CoGeF4 (C2/c)

CoGeF4 was built from MnGeF4 (C2/c) by replacing Mn by Co.

Method
Structure relaxed by PBEsol in our DFT code. Also run on that structure: the hybrid HSE06 (our DFT code) and r2SCAN (VASP). Relaxed separately: the machine-learned potential PET-OMat-S.

Computing times, on virtual CPUs of a shared AMD EPYC server
Method | k-points | One run
PBEsol (our DFT code) | 5×5×7 | 71 s on 1 CPU
r2SCAN (VASP) | 5×5×7 | not given
PBE0 (our DFT code) | 3×3×4 | 65 s on 2 CPUs
HSE06 (our DFT code) | 3×3×4 | 70 s on 2 CPUs
PET-OMat-S | n/a | under 1 s on 1 CPU
PBEsol+DMFT (w2dynamics) | 8×8×8 | not given
One run is the wall time to compute the 12-atom cell from scratch, at fixed geometry with those k-points, plus any analysis of its bands, orbitals and charges, which differs between methods. Semilocal runs correct the energies, forces and stresses of HSE06 (our DFT code) for a coarse k-mesh, and a single run's time leaves them out. DMFT's k-points and times are for primitive cells, which can have fewer atoms, and one run covers its bands and all the iterations of its loop.

A machine-learned potential finds that this structure, once disturbed, distorts and gains at least 30 meV per atom. The HSE06 k-mesh is coarse, which can put its gap about 0.1 eV off. Bulk CoGeF4 was computed with parallel spins. At its relaxed geometry under PBEsol, the lower of two antiparallel starts ends within 15 meV per magnetic atom, so the true order is left open.

Structure
The crystal is monoclinic (C2/c). Its primitive cell in extended XYZ format, in Å:
12
Lattice="3.5081 -5.4437 0.0599 3.5081 5.4437 0.0599 -3.2924 0 3.9024" pbc="T T T"
F 4.102 -3.118 0.601
F -0.378 3.118 3.421
F 1.268 -3.118 1.47
F 2.455 3.118 2.552
F -0.808 0.357 2.875
F 4.532 -0.357 1.147
F 2.886 0.357 3.098
F 0.838 -0.357 0.924
Co 2.685 -4.525 1.036
Co 1.039 4.525 2.987
Ge 2.685 1.612 1.036
Ge 1.039 -1.612 2.987

Co has 6 F at 1.98 to 2.10 Å; Ge has 8 F at 2.15 to 2.70 Å.

Properties
Band gap (eV): PBEsol gives 0.43, HSE06 gives 4.50, r2SCAN gives 1.87
Formation energy (eV/atom): PBEsol gives −1.767
Spin moment per atom (μB): PBEsol gives 0.50, HSE06 gives 0.50, r2SCAN gives 0.50
Volume per atom (Å³): PBEsol gives 12.60, PET-OMat-S gives 13.35
Harmonic-mean electron mass (m_e): HSE06 gives 1.184
Harmonic-mean hole mass (m_e): HSE06 gives 2.53

In PBEsol the valence edge is mainly Co d; the conduction edge is mainly Co d. Dynamical mean-field theory (PBEsol+DMFT in w2dynamics; U = 8.1 eV and J = 0.88 eV on Co d; a static U of 12 eV on F p) describes the paramagnet at 600 K. Such results depend on U and J, and a gap is typically 0.6 eV off. The paramagnet is an insulator, whose states are 52% Co d just below the gap and 31% just above. It has a gap of about 5.3 eV and unscreened d moments of up to 2.9 μB.

Stability
At 0 K, PBEsol finds it unstable against strain.